Relaxed structures: PbO2

Biaxial strain was applied to PbO2 in the (100) plane. Positive strain is tensile. The atoms and the rest of the lattice relaxed, so that the only stress is the imposed one.

PbO2 (P42/mnm), relaxed in vdW-DF3-opt1 (Quantum ESPRESSO):
{"group": "P4_2/mnm", "cell": {"a": 5.009, "c": 3.445}, "sites": [["O", "4f", 0.1924, 0.8076, 0.5], ["Pb", "2a", 0, 0, 0]]}

PbO2 (P42/mnm), relaxed in HSE12s (our DFT code):
{"group": "P4_2/mnm", "cell": {"a": 4.941, "c": 3.325}, "sites": [["O", "4f", 0.1925, 0.8075, 0.5], ["Pb", "2a", 0, 0, 0]]}

PbO2 (P42/mnm), -2.4% biaxial strain in the (100) plane, relaxed in PBEsol (VASP):
{"group": "Pnnm", "cell": {"a": 4.879, "b": 5.173, "c": 3.332}, "sites": [["O", "4g", 0.2184, 0.8301, 0.5], ["Pb", "2a", 0, 0, 0]]}

PbO2 (P42/mnm), -2.4% biaxial strain in the (100) plane, relaxed in LDA (our DFT code):
{"group": "Pnnm", "cell": {"a": 4.817, "b": 5.108, "c": 3.309}, "sites": [["O", "4g", 0.2192, 0.8303, 0.5], ["Pb", "2a", 0, 0, 0]]}

PbO2 (P42/mnm), -2.4% biaxial strain in the (100) plane, relaxed in vdW-DF3-opt1 (Quantum ESPRESSO):
{"group": "Pnnm", "cell": {"a": 4.889, "b": 5.175, "c": 3.362}, "sites": [["O", "4g", 0.2247, 0.8361, 0.5], ["Pb", "2a", 0, 0, 0]]}

PbO2 (P42/mnm), -2.4% biaxial strain in the (100) plane, relaxed in r2SCAN (our DFT code):
{"group": "Pnnm", "cell": {"a": 4.866, "b": 5.164, "c": 3.323}, "sites": [["O", "4g", 0.2128, 0.8246, 0.5], ["Pb", "2a", 0, 0, 0]]}

PbO2 (P42/mnm), -2.4% biaxial strain in the (100) plane, relaxed in HSE12s (our DFT code):
{"group": "Pnnm", "cell": {"a": 4.822, "b": 5.119, "c": 3.245}, "sites": [["O", "4g", 0.2061, 0.8188, 0.5], ["Pb", "2a", 0, 0, 0]]}

PbO2 (P42/mnm), -2.4% biaxial strain in the (100) plane, relaxed in HSE06 (our DFT code):
{"group": "Pnnm", "cell": {"a": 4.865, "b": 5.164, "c": 3.266}, "sites": [["O", "4g", 0.2098, 0.8229, 0.5], ["Pb", "2a", 0, 0, 0]]}

PbO2 (P42/mnm), -1.2% biaxial strain in the (100) plane, relaxed in PBEsol (VASP):
{"group": "Pnnm", "cell": {"a": 4.939, "b": 5.086, "c": 3.373}, "sites": [["O", "4g", 0.2133, 0.8271, 0.5], ["Pb", "2a", 0, 0, 0]]}

PbO2 (P42/mnm), -1.2% biaxial strain in the (100) plane, relaxed in LDA (our DFT code):
{"group": "Pnnm", "cell": {"a": 4.877, "b": 5.02, "c": 3.349}, "sites": [["O", "4g", 0.2133, 0.8266, 0.5], ["Pb", "2a", 0, 0, 0]]}

PbO2 (P42/mnm), -1.2% biaxial strain in the (100) plane, relaxed in vdW-DF3-opt1 (Quantum ESPRESSO):
{"group": "Pnnm", "cell": {"a": 4.949, "b": 5.085, "c": 3.403}, "sites": [["O", "4g", 0.2203, 0.8341, 0.5], ["Pb", "2a", 0, 0, 0]]}

PbO2 (P42/mnm), -1.2% biaxial strain in the (100) plane, relaxed in r2SCAN (our DFT code):
{"group": "Pnnm", "cell": {"a": 4.925, "b": 5.078, "c": 3.364}, "sites": [["O", "4g", 0.2047, 0.8182, 0.5], ["Pb", "2a", 0, 0, 0]]}

PbO2 (P42/mnm), -1.2% biaxial strain in the (100) plane, relaxed in HSE12s (our DFT code):
{"group": "Pnnm", "cell": {"a": 4.882, "b": 5.031, "c": 3.285}, "sites": [["O", "4g", 0.1995, 0.8137, 0.5], ["Pb", "2a", 0, 0, 0]]}

PbO2 (P42/mnm), -1.2% biaxial strain in the (100) plane, relaxed in HSE06 (our DFT code):
{"group": "Pnnm", "cell": {"a": 4.925, "b": 5.077, "c": 3.306}, "sites": [["O", "4g", 0.2031, 0.8179, 0.5], ["Pb", "2a", 0, 0, 0]]}

PbO2 (P42/mnm), +1.2% biaxial strain in the (100) plane, relaxed in PBEsol (VASP):
{"group": "Pnnm", "cell": {"a": 4.902, "b": 5.059, "c": 3.454}, "sites": [["O", "4g", 0.195, 0.8107, 0.5], ["Pb", "2a", 0, 0, 0]]}

PbO2 (P42/mnm), +1.2% biaxial strain in the (100) plane, relaxed in LDA (our DFT code):
{"group": "Pnnm", "cell": {"a": 4.835, "b": 4.995, "c": 3.431}, "sites": [["O", "4g", 0.2034, 0.8181, 0.5], ["Pb", "2a", 0, 0, 0]]}

PbO2 (P42/mnm), +1.2% biaxial strain in the (100) plane, relaxed in vdW-DF3-opt1 (Quantum ESPRESSO):
{"group": "Pnnm", "cell": {"a": 4.893, "b": 5.069, "c": 3.486}, "sites": [["O", "4g", 0.2141, 0.8289, 0.5], ["Pb", "2a", 0, 0, 0]]}

PbO2 (P42/mnm), +1.2% biaxial strain in the (100) plane, relaxed in r2SCAN (our DFT code):
{"group": "Pnnm", "cell": {"a": 4.892, "b": 5.045, "c": 3.446}, "sites": [["O", "4g", 0.1965, 0.8113, 0.5], ["Pb", "2a", 0, 0, 0]]}

PbO2 (P42/mnm), +1.2% biaxial strain in the (100) plane, relaxed in HSE12s (our DFT code):
{"group": "Pnnm", "cell": {"a": 4.849, "b": 5.0, "c": 3.365}, "sites": [["O", "4g", 0.1974, 0.8124, 0.5], ["Pb", "2a", 0, 0, 0]]}

PbO2 (P42/mnm), +1.2% biaxial strain in the (100) plane, relaxed in HSE06 (our DFT code):
{"group": "Pnnm", "cell": {"a": 4.885, "b": 5.045, "c": 3.387}, "sites": [["O", "4g", 0.2028, 0.8181, 0.5], ["Pb", "2a", 0, 0, 0]]}

PbO2 (P42/mnm), +2.4% biaxial strain in the (100) plane, relaxed in PBEsol (VASP):
{"group": "Pnnm", "cell": {"a": 4.807, "b": 5.119, "c": 3.495}, "sites": [["O", "4g", 0.2026, 0.8179, 0.5], ["Pb", "2a", 0, 0, 0]]}

PbO2 (P42/mnm), +2.4% biaxial strain in the (100) plane, relaxed in LDA (our DFT code):
{"group": "Pnnm", "cell": {"a": 4.744, "b": 5.054, "c": 3.471}, "sites": [["O", "4g", 0.2005, 0.8157, 0.5], ["Pb", "2a", 0, 0, 0]]}

PbO2 (P42/mnm), +2.4% biaxial strain in the (100) plane, relaxed in vdW-DF3-opt1 (Quantum ESPRESSO):
{"group": "Pnnm", "cell": {"a": 4.808, "b": 5.129, "c": 3.527}, "sites": [["O", "4g", 0.21, 0.8246, 0.5], ["Pb", "2a", 0, 0, 0]]}

PbO2 (P42/mnm), +2.4% biaxial strain in the (100) plane, relaxed in r2SCAN (our DFT code):
{"group": "Pnnm", "cell": {"a": 4.801, "b": 5.105, "c": 3.487}, "sites": [["O", "4g", 0.1976, 0.8124, 0.5], ["Pb", "2a", 0, 0, 0]]}

PbO2 (P42/mnm), +2.4% biaxial strain in the (100) plane, relaxed in HSE12s (our DFT code):
{"group": "Pnnm", "cell": {"a": 4.759, "b": 5.06, "c": 3.405}, "sites": [["O", "4g", 0.2005, 0.8152, 0.5], ["Pb", "2a", 0, 0, 0]]}

PbO2 (P42/mnm), +2.4% biaxial strain in the (100) plane, relaxed in HSE06 (our DFT code):
{"group": "Pnnm", "cell": {"a": 4.798, "b": 5.105, "c": 3.427}, "sites": [["O", "4g", 0.2041, 0.8187, 0.5], ["Pb", "2a", 0, 0, 0]]}

PbO2 (P42/mnm), +2.4% biaxial strain in the (100) plane, other dimensions held, relaxed in PBEsol (VASP):
{"group": "Pnnm", "cell": {"a": 4.999, "b": 5.119, "c": 3.495}, "sites": [["O", "4g", 0.1932, 0.8107, 0.5], ["Pb", "2a", 0, 0, 0]]}

PbO2 (P42/mnm), +2.4% biaxial strain in the (100) plane, other dimensions held, relaxed in LDA (our DFT code):
{"group": "Pnnm", "cell": {"a": 4.936, "b": 5.054, "c": 3.471}, "sites": [["O", "4g", 0.1936, 0.8105, 0.5], ["Pb", "2a", 0, 0, 0]]}

PbO2 (P42/mnm), +2.4% biaxial strain in the (100) plane, other dimensions held, relaxed in vdW-DF3-opt1 (Quantum ESPRESSO):
{"group": "Pnnm", "cell": {"a": 5.009, "b": 5.129, "c": 3.527}, "sites": [["O", "4g", 0.197, 0.8138, 0.5], ["Pb", "2a", 0, 0, 0]]}

PbO2 (P42/mnm), +2.4% biaxial strain in the (100) plane, other dimensions held, relaxed in r2SCAN (our DFT code):
{"group": "Pnnm", "cell": {"a": 4.985, "b": 5.105, "c": 3.487}, "sites": [["O", "4g", 0.1933, 0.8099, 0.5], ["Pb", "2a", 0, 0, 0]]}

PbO2 (P42/mnm), +2.4% biaxial strain in the (100) plane, other dimensions held, relaxed in HSE12s (our DFT code):
{"group": "Pnnm", "cell": {"a": 4.941, "b": 5.06, "c": 3.405}, "sites": [["O", "4g", 0.1938, 0.8113, 0.5], ["Pb", "2a", 0, 0, 0]]}

PbO2 (P42/mnm), +2.4% biaxial strain in the (100) plane, other dimensions held, relaxed in HSE06 (our DFT code):
{"group": "Pnnm", "cell": {"a": 4.985, "b": 5.105, "c": 3.427}, "sites": [["O", "4g", 0.1976, 0.8152, 0.5], ["Pb", "2a", 0, 0, 0]]}
